Relaxed structures: TaNbW2

In TaNbW2, every Nb atom was replaced by Ti, Zr or Mo. Each began in the structure of TaNbW2, and the atoms and the lattice relaxed within its symmetry.

TaZrW2 (P2/m), held on the lattice of TaNbW2, relaxed in PBEsol:
{"group": "P2/m", "cell": {"a": 2.786, "b": 4.521, "c": 5.306, "beta": 99.98}, "sites": [["Ta", "1a", 0, 0, 0], ["W", "2n", 0.2485, 0.5, 0.7536], ["Zr", "1g", 0.5, 0, 0.5]]}
